Triclinic Ag2HgSiSeTe3 from first principles

This crystal was built from Ag2HgSiSeTe3 (Cm) by rearranging the Si and Ag atoms into a pattern of space group P1.

Structure relaxed by r2SCAN in the program VASP. Also run on that structure: the hybrid HSE06 (VASP).

Computing times, on virtual CPUs of a shared AMD EPYC server
Method | k-points | One run
r2SCAN (VASP) | 4×4×3 | not given
r2SCAN (GPAW) | 4×4×3 | 29 min on 8 CPUs
TPSS (VASP) | 4×4×3 | not given
MGGAC (VASP) | 4×4×3 | not given
M06-2X (VASP) | 2×2×2 | not given
HSE06 (VASP) | 2×2×2 | not given
One run is the wall time to compute the 16-atom cell from scratch, at fixed geometry with those k-points, plus any analysis of its bands, orbitals and charges, which differs between methods.

An atom moved by 1.8 Å as the cell relaxed, so its bonds may not be those that it was built with. Spin-orbit coupling is left out of the properties listed below, though the crystal holds Hg and Te.

Method | Band gap (eV) | Formation energy (eV/atom) | Volume per atom (Å³) | Harmonic-mean electron mass (m_e)
r2SCAN | 0.59 | −0.118 | 30.60 | 0.207
HSE06 | 1.02 | n/a | n/a | n/a

In r2SCAN the gap is nearly direct in this ordered cell; the valence edge is mainly Te p and Ag d. M06-2X typically makes a semiconductor's gap 2.3 eV too wide. The hybrid M06-2X in the program VASP disagrees on the band gap, giving 3.14 eV. PBEsol in the program GPAW disagrees on the band gap, giving 0.19 eV.

At 0 K, the machine-learned potential MACE-MPA-0 finds no imaginary vibration in a supercell of 64 atoms. In r2SCAN another ordering, of space group Cm, lies 60 meV/atom lower.

Triclinic, P1 (No. 1), with a = 7.098 Å, b = 7.312 Å, c = 9.586 Å, α = 88.4°, β = 89.6°, γ = 79.9°
Si (0.298, 0.241, 0.722), (0.768, 0.255, 0.514)
Ag (0.821, 0.793, 0.281), (0.285, 0.715, 0.971), (0.176, 0.825, 0.426), (0.797, 0.211, 0.929)
Se (0.441, 0.379, 0.536), (0.927, 0.872, 0.028)
Te (0.396, 0.337, 0.956), (0.833, 0.912, 0.550), (0.420, 0.838, 0.217), (0.943, 0.404, 0.709), (0.834, 0.396, 0.276), (0.330, 0.891, 0.707)
Hg (0.164, 0.160, 0.208), (0.644, 0.849, 0.877)